Computed properties of ZrNbFeCo3 (R3m)

ZrNbFeCo3 was modelled from ZrNbCo4 (F-43m) by replacing 25% of the Co by Fe in an ordered pattern.

Method
We optimised the atoms and lattice with plane-wave PBEsol in VASP, keeping the symmetry. We then ran r2SCAN (GPAW) and mBEEF (VASP) on the result. For comparison we relaxed it with the machine-learned potential PET-OMat-S.

Computing times, on virtual CPUs of a shared Intel Xeon server
Method | k-points | One run
PBEsol (VASP) | 9×9×9 | not given
r2SCAN (GPAW) | 9×9×9 | 9.5 min on 8 CPUs
mBEEF (VASP) | 9×9×9 | not given
PET-OMat-S | n/a | under 1 s on 1 CPU
PBEsol+DMFT (w2dynamics) | 10×10×10 | not given
One run is the wall time to compute the 6-atom cell from scratch, at fixed geometry with those k-points, plus any analysis of its bands, orbitals and charges, which differs between methods. DMFT's k-points and times are for primitive cells, which can have fewer atoms, and one run covers its bands and all the iterations of its loop.

In a related crystal, the spin moment per atom still moved on a denser k-mesh. mBEEF is a meta-GGA that was fitted to molecules, solids and adsorption together. The density of states is a broadened average over interpolated bands, and can be 20% or more from the value at the Fermi level itself. The spins were started parallel, and another order may lie lower.

Structure
Trigonal, R3m (No. 160, hexagonal axes), with a = 4.806 Å, c = 11.525 Å
Fe 3a (0, 0, 0.3755)
Co 9b (0.1666, 0.3332, 0.2091)
Zr 3a (0, 0, 0.9999)
Nb 3a (0, 0, 0.7473)

Stability
At 0 K, PET-OMat-S finds no imaginary vibration in a supercell of 48 atoms. Its PBEsol energy of mixing from ZrNbCo4 and ZrNbFe4 in the F-43m structure is −6 meV/atom.

Properties
Property | Method and value
Formation energy (eV/atom) | PBEsol gives −0.260, PET-OMat-S gives −0.223
Spin moment per atom (μB) | PBEsol gives 0.40, r2SCAN gives 0.72, mBEEF gives 0.70
Volume per atom (Å³) | PBEsol gives 12.81, PET-OMat-S gives 13.39
Bulk modulus (GPa) | PET-OMat-S gives 163
Density of states within 0.4 eV of E_F (states/eV per atom) | PBEsol gives 1.25, r2SCAN gives 1.14, mBEEF gives 1.01

It has no band gap in PBEsol. Dynamical mean-field theory (PBEsol+DMFT in w2dynamics; U = 7.3 eV and J = 0.88 eV on Co d; U = 6.6 eV and J = 0.82 eV on Fe d; U = 3 eV and J = 0.48 eV on Nb d) describes the paramagnet at 600 K. Such results depend on U and J. The paramagnet is a Fermi liquid. It has a mass enhancement of 1.6 and unscreened d moments of up to 0.9 μB.